Relaxed structures: Si2CGe

Films of Si2CGe with (11-20) faces were cut to different thicknesses. Each has the bulk's composition, and bare surfaces. The in-plane lattice was held at the bulk's, and all atoms relaxed.

Si2CGe (P3m1), relaxed in PBEsol (GPAW):
{"group": "P3m1", "cell": {"a": 3.482, "c": 11.797}, "sites": [["C", "1a", 0, 0, 0.5975], ["C", "1a", 0, 0, 0.9002], ["Ge", "1b", "1/3", "2/3", 0.3459], ["Ge", "1c", "2/3", "1/3", 0.6521], ["Si", "1a", 0, 0, 0.0626], ["Si", "1a", 0, 0, 0.4381], ["Si", "1b", "1/3", "2/3", 0.1468], ["Si", "1c", "2/3", "1/3", 0.8567]]}

The (11-20) surface of Si2CGe (P3m1), 3.5 Å film, relaxed in PBEsol (GPAW):
16
Lattice="11.7965 0 0 0 6.0318 0 0 0 14.7379" pbc="T T F"
Ge 7.655 1.515 5.736
Si 10.06 1.512 5.854
Ge 4.058 1.505 7.237
Si 1.748 1.507 7.298
Si 10.844 0 7.366
C 0.877 3.014 7.376
C 5.07 3.011 7.386
Si 6.874 3.015 7.377
Si 10.844 3.016 7.371
Si 1.748 4.522 7.44
C 0.877 6.03 7.362
C 5.07 6.027 7.352
Si 6.874 6.031 7.361
Ge 4.058 4.521 7.501
Si 10.06 4.527 8.884
Ge 7.655 4.531 9.002

The (11-20) surface of Si2CGe (P3m1), 5.2 Å film, relaxed in PBEsol (GPAW):
24
Lattice="11.7965 0 0 0 6.0318 0 0 0 16.4758" pbc="T T F"
Ge 7.612 0.689 5.864
Si 10.161 0.753 5.973
Si 6.661 2.772 6.666
Si 11.035 2.814 6.655
C 4.897 3.123 6.783
C 1.005 3.179 6.81
Ge 4.135 4.902 6.842
Si 1.747 4.85 7.007
C 1.07 0.201 8.238
C 4.843 0.174 8.238
Si 6.701 0.533 8.238
Si 10.968 0.467 8.238
Si 1.668 2.105 8.238
Ge 4.053 2.054 8.238
Ge 7.704 4.328 8.238
Si 10.047 4.293 8.238
Si 1.747 4.85 9.469
Ge 4.135 4.902 9.633
C 4.897 3.123 9.693
C 1.005 3.179 9.666
Si 6.661 2.772 9.81
Si 11.035 2.814 9.821
Si 10.161 0.753 10.503
Ge 7.612 0.689 10.612

The (11-20) surface of Si2CGe (P3m1), 7.0 Å film, relaxed in PBEsol (GPAW):
32
Lattice="11.7965 0 0 0 6.0318 0 0 0 18.2137" pbc="T T F"
Ge 7.62 0.738 5.664
Si 10.156 0.838 5.778
Si 6.692 2.698 6.708
Si 10.991 2.764 6.737
Ge 4.156 4.889 6.763
C 0.96 3.108 7.012
C 4.964 3.132 6.969
Si 1.83 4.679 7.265
Si 10.98 0.279 7.97
Si 6.644 0.39 8.011
C 1.071 0.084 8.198
Ge 7.696 4.277 8.221
C 4.805 0.097 8.255
Si 1.676 1.987 8.309
Ge 4.1 2.024 8.332
Si 10.032 4.208 8.274
Si 10.032 1.192 9.939
Si 1.676 5.003 9.905
Ge 4.1 5.04 9.882
Ge 7.696 1.261 9.993
C 1.071 3.1 10.016
C 4.805 3.113 9.959
Si 10.98 3.295 10.243
Si 6.644 3.406 10.203
Si 1.83 1.663 10.949
C 0.96 0.092 11.201
C 4.964 0.116 11.245
Ge 4.156 1.873 11.45
Si 6.692 5.714 11.506
Si 10.991 5.78 11.477
Si 10.156 3.854 12.436
Ge 7.62 3.753 12.55

The (11-20) surface of Si2CGe (P3m1), 8.7 Å film, relaxed in PBEsol (GPAW):
40
Lattice="11.7965 0 0 0 6.0318 0 0 0 19.9516" pbc="T T F"
Ge 7.657 0.662 5.655
Si 10.218 0.733 5.775
Si 6.619 2.626 6.59
Si 11.07 2.703 6.621
C 4.918 3.092 6.924
Ge 4.117 4.867 6.875
C 1 3.097 6.992
Si 1.833 4.67 7.357
Si 6.645 0.348 7.989
Si 10.995 0.266 8.018
Ge 7.686 4.226 8.032
Si 10.032 4.185 8.064
C 4.809 0.101 8.313
Ge 4.083 2.045 8.34
C 1.082 0.102 8.355
Si 1.663 2.037 8.38
Ge 7.683 1.133 9.976
Si 10.039 1.101 9.976
C 1.087 3.025 9.976
C 4.797 3.097 9.976
Si 10.98 3.204 9.976
Si 6.66 3.273 9.976
Si 1.678 5.067 9.976
Ge 4.153 5.088 9.976
C 1.082 0.102 11.597
C 4.809 0.101 11.638
Si 1.663 2.037 11.572
Ge 4.083 2.045 11.612
Si 10.995 0.266 11.933
Ge 7.686 4.226 11.92
Si 10.032 4.185 11.888
Si 6.645 0.348 11.962
Si 1.833 4.67 12.594
C 1 3.097 12.959
C 4.918 3.092 13.028
Ge 4.117 4.867 13.077
Si 11.07 2.703 13.33
Si 6.619 2.626 13.361
Si 10.218 0.733 14.177
Ge 7.657 0.662 14.297
